Relaxed structures: Ba3Ca

Films of Ba3Ca with (11-20) faces were cut to different thicknesses. Each has the bulk's composition, and bare surfaces. The in-plane lattice was held at the bulk's, and all atoms relaxed.

Ba3Ca (P-6m2), relaxed in r2SCAN (VASP):
{"group": "P-6m2", "cell": {"a": 4.353, "c": 14.432}, "sites": [["Ba", "1a", 0, 0, 0], ["Ba", "2h", "1/3", "2/3", 0.2601], ["Ca", "1b", 0, 0, 0.5]]}
